Relaxed structures: NbSSe

The amount of P in NbSSe was varied, by putting it in place of one S atom in cells of 36, 21 and 12 atoms. In each cell the atoms and the lattice relaxed.

NbSSe (R3m), relaxed in LDA (GPAW):
{"group": "R3m", "cell": {"a": 3.33, "c": 17.971}, "sites": [["Nb", "3a", 0, 0, 0.3283], ["S", "3a", 0, 0, 0.5787], ["Se", "3a", 0, 0, 0.7573]]}

P substituting for S in NbSSe (R3m), 8.33% P, relaxed in PBE+D3(BJ) (VASP):
36
Lattice="5.086 -4.8913 6.0096 5.086 4.8913 -6.0096 5.086 6.8463 6.0083" pbc="T T T"
Se 8.477 4.909 -1.665
Se 3.391 1.968 -1.637
Se 6.761 1.989 -1.649
Se 5.078 4.886 -1.634
Nb 1.692 0.969 0.083
Nb 5.089 0.969 0.083
Nb 8.477 1.258 0.132
Nb 3.391 3.925 0.097
Nb 6.823 3.953 0.086
Nb 10.13 3.953 0.086
Nb 8.477 6.853 0.085
S 1.752 -0.964 1.608
S 5.03 -0.964 1.608
S 3.391 1.96 1.567
S 6.724 2.012 1.608
S 10.229 2.012 1.608
S 5.089 4.892 1.579
S 8.477 4.922 1.607
S 6.766 7.754 1.62
S 10.188 7.754 1.62
Se 8.477 2.92 4.342
Se 5.107 -2.902 4.361
Se 6.789 -0.005 4.375
Se 5.096 2.9 4.351
Se 11.858 2.9 4.351
Se 6.813 5.864 4.365
Se 10.14 5.864 4.365
Se 13.563 5.872 4.702
Nb 6.818 1.967 6.091
Nb 10.136 1.967 6.091
Nb 5.309 4.739 6.134
Nb 11.644 4.739 6.134
Nb 8.477 4.811 6.107
P 13.563 5.874 7.147
S 6.779 0.001 7.588
S 8.477 2.891 7.64

P substituting for S in NbSSe (R3m), 14.3% P, relaxed in PBE+D3(BJ) (VASP):
{"group": "R3", "cell": {"a": 9.016, "c": 17.926}, "sites": [["Nb", "3a", 0, 0, 0.9], ["Nb", "9b", 0.0465, 0.2406, 0.5667], ["Nb", "9b", 0.1141, 0.7174, 0.898], ["P", "3a", 0, 0, 0.1759], ["S", "9b", 0.0437, 0.2334, 0.8154], ["S", "9b", 0.1482, 0.7107, 0.1472], ["Se", "3a", 0, 0, 0.3106], ["Se", "9b", 0.0456, 0.2354, 0.9971], ["Se", "9b", 0.1456, 0.7122, 0.3302]]}

P substituting for S in NbSSe (R3m), 25% P, relaxed in PBE+D3(BJ) (VASP):
{"group": "R3m", "cell": {"a": 6.802, "c": 17.783}, "sites": [["Nb", "3a", 0, 0, 0.827], ["Nb", "9b", 0.1766, 0.3532, 0.1608], ["P", "3a", 0, 0, 0.0892], ["S", "9b", 0.1678, 0.3356, 0.4091], ["Se", "3a", 0, 0, 0.2528], ["Se", "9b", 0.1688, 0.3377, 0.5928]]}

P substituting for S in NbSSe (R3m), 25% P, relaxed in LDA (GPAW):
{"group": "R3m", "cell": {"a": 6.758, "c": 17.663}, "sites": [["Nb", "3a", 0, 0, 0.1732], ["Nb", "9b", 0.0223, 0.5112, 0.1723], ["P", "3a", 0, 0, 0.9086], ["S", "9b", 0.0019, 0.5009, 0.924], ["Se", "3a", 0, 0, 0.7491], ["Se", "9b", 0.0042, 0.5021, 0.741]]}
